Magnetic moments of ErNiSn4 (Cmmm)

The starting structure is Materials Project mp-1212981.

Method
VASP relaxed the atoms and the lattice in PBE, with PBE PAW potentials (Ni_pv, Sn_d, Er_3), a 520 eV cutoff, Gaussian smearing of 0.1 eV and 6×6×6 k-points along the computed cell's own vectors. The spins are collinear and spin–orbit coupling is left out, so no moment has an orbital part. An atom's moment is the part within a sphere round it, so the atoms' moments needn't add up to the cell's.

Computing times, on virtual CPUs of a shared server
Method | k-points | Work | Runs | Total CPU time
PBE (VASP) | 6×6×6 | 1 cell of 12 atoms, relaxed | 7 | 12 h
A total includes any relaxation, mostly from another method's geometry, and further runs for band edges, spin states, other properties or references, whose cells and meshes can differ.

A machine-learned potential finds that the relaxed structure, once disturbed, distorts and gains about 45 meV per atom or more. The 4f electrons of Er are frozen in the core, as in Er³⁺, so no computed moment includes theirs. By Hund's rules the free ion has 9 μB, from spin and orbit together, and a crystal's field can lower that. The PBE formation energy is against the pure elements, each relaxed by the same method, and has no fitted corrections. In a test on known compounds, such values lay typically 0.05 eV per atom from measured enthalpies, and over 0.18 in one case of ten. It doesn't show whether the crystal is stable against other compounds.

Structure
The crystal is orthorhombic, Cmmm (No. 65), with a = 4.401 Å, b = 28.485 Å, c = 4.480 Å. These and the sites are of the conventional cell, and the computed one has 12 atoms.

Element | Site | Position | Spin moment in PBE, without the 4f electrons of Er (μB)
Ni | 4i | 0, 0.4472, 0 | 0.00
Sn | 4j | 0, 0.3908, 1/2 | 0.00
Sn | 4i | 0, 0.2860, 0 | 0.00
Sn | 4i | 0, 0.1101, 0 | 0.00
Sn | 2a | 0, 0, 0 | 0.00
Sn | 2c | 0, 1/2, 1/2 | 0.00
Er | 4j | 0, 0.1942, 1/2 | 0.00

Results
Net spin moment of the 12-atom cell, without the 4f electrons of Er: PBE gives 0.00 μB
Formation energy: PBE gives −0.326 eV/atom
Volume: PBE gives 23.40 Å³ per atom

In PBE the state given has no atom with a moment of 0.1 μB or more, and no gap or one of under 0.1 eV. Its spins started with sizes of 1.5 μB on Ni. The crystal was first relaxed from a start with parallel spins, and two other patterns of signs were then tried at that geometry. Both ended with much the same moments as the first. An order that wasn't tried may lie lower. The relaxation kept the symmetry of the atoms and their starting spins. Any distortions of under 0.02 Å were then averaged out.